Computed properties of Au2AgSn3 (P-3m1)

Au2AgSn3 was built from Au2CuSn3 (P-3m1; itself made from AuSn by substitution) by replacing Cu by Ag.

Method
The geometry is from PBEsol (420 eV cutoff) under symmetry constraints. Values from the machine-learned potential MACE-MPA-0 follow a separate relaxation.

Computing times, on virtual CPUs of a shared Intel Xeon (Granite Rapids) server
Method | k-points | One run
PBEsol | 9×9×2 | 3.6 min on 1 CPU
r2SCAN+SOC | 9×9×2 | 11 min on 2 CPUs
MACE-MPA-0 | n/a | under 1 s on 1 CPU
One run is the wall time to compute the 12-atom cell from scratch, at fixed geometry with those k-points, plus any analysis of its bands, orbitals and charges, which differs between methods.

The density of states is a broadened average over interpolated bands, and can be 20% or more from the value at the Fermi level itself.

Structure
The crystal is trigonal (P-3m1). Its primitive cell in POSCAR format:
Au2AgSn3
1.0
4.3331 0 0
-2.1666 3.7526 0
0 0 16.6069
Ag Sn Au
2 6 4
Direct
0 0 0.8334
0 0 0.1666
0.6667 0.3333 0.9202
0.3333 0.6667 0.7465
0.6667 0.3333 0.2535
0.3333 0.6667 0.0798
0.6667 0.3333 0.5839
0.3333 0.6667 0.4161
0 0 0.6675
0 0 0
0 0 0.5
0 0 0.3325

Properties
Formation energy (eV/atom): PBEsol gives −0.159, MACE-MPA-0 gives −0.127
Volume per atom (Å³): PBEsol gives 22.50, MACE-MPA-0 gives 23.99
Bulk modulus (GPa): MACE-MPA-0 gives 62
Density of states within 0.4 eV of E_F (states/eV per atom): PBEsol gives 0.35
Highest phonon at Γ (cm⁻¹): PBEsol gives 178, MACE-MPA-0 gives 150

It has no band gap in PBEsol.

Stability
At 0 K, PBEsol finds no imaginary vibration at the zone centre.